Crystal record: SrPd2P2 (P4/mmm)

This crystal was modelled from CaPd2P2 (P4/mmm) by replacing Ca by Sr.

Method
Our DFT code relaxed the cell in r2SCAN, with our DFT code's soft PAW datasets, plane waves to 500 eV, Gaussian smearing of 0.1 eV. A copy was also relaxed with the hybrid HSE06 (our DFT code).

Computing times, on virtual CPUs of a shared AMD EPYC server
Method | k-points | One run
r2SCAN (our DFT code) | 9×9×8 | 36 s on 1 CPU
r2SCAN-L (VASP) | 9×9×8 | not given
LAK (VASP) | 9×9×8 | not given
HSE06 (our DFT code) | 7×7×7 | 58 s on 2 CPUs
HSE03+SOC (our DFT code) | 7×7×7 | 97 s on 8 CPUs
One run is the wall time to compute the 5-atom cell from scratch, at fixed geometry with those k-points, plus any analysis of its bands, orbitals and charges, which differs between methods.

The formation energy's elemental references include orthorhombic P. The plasma energy is the unscreened one, from the bands' slopes on the Fermi surface, which was sampled on a fine grid of its own, and not on the k-mesh. It is not the plasmon's energy, which is shifted by transitions between bands. Among metals that have been measured, Drude fits to optical data mostly come within 10% of such values for simple and noble metals. They are up to about 40% lower for transition metals and their compounds, and lower still for strongly correlated ones. The mean over directions is a root mean square. The resistivity is only the part that phonons cause in a perfect, ordered crystal, by the Boltzmann equation with harmonic phonons and no thermal expansion. In tests, half of 74 compounds measured 1.1 to 2 times r2SCAN's value, or 1.2 to 2.1 times PBEsol's, in part from their defects. A quarter measured more, carbides often several times as much, and a few about a third less than was computed. The mean over directions is the inverse of the mean conductivity, and is near a polycrystal's value. HSE06 tends to make a metal's bands too wide and its moments too large, so a GGA is often nearer to measurement.

Structure
The crystal is tetragonal (P4/mmm). Its primitive cell in fractional coordinates:
a, b, c = 4.202, 4.202, 5.06 Å; α, β, γ = 90°, 90°, 90°
P 0.5 0.5 0.2271
P 0.5 0.5 0.7729
Sr 0 0 0
Pd 0 0.5 0.5
Pd 0.5 0 0.5

Properties
Property | Method and value
Formation energy (eV/atom) | r2SCAN gives −0.893, HSE06 gives −0.949
Volume per atom (Å³) | r2SCAN gives 17.87, HSE06 gives 17.76
Resistivity from phonons at 300 K (mean over directions), in μΩ cm | r2SCAN gives 29.6
Drude plasma energy (mean over directions), in eV | r2SCAN gives 4.44

It has no band gap in r2SCAN, and the states at the Fermi level are mainly P p and Pd d. It has none in HSE06 or HSE03+SOC either.

Experiment
A sample of this composition has been made, with a cell that fits I4/mmm (Blawat et al., 2020).

Stability
At 0 K, r2SCAN finds no imaginary vibration in a supercell of 90 atoms.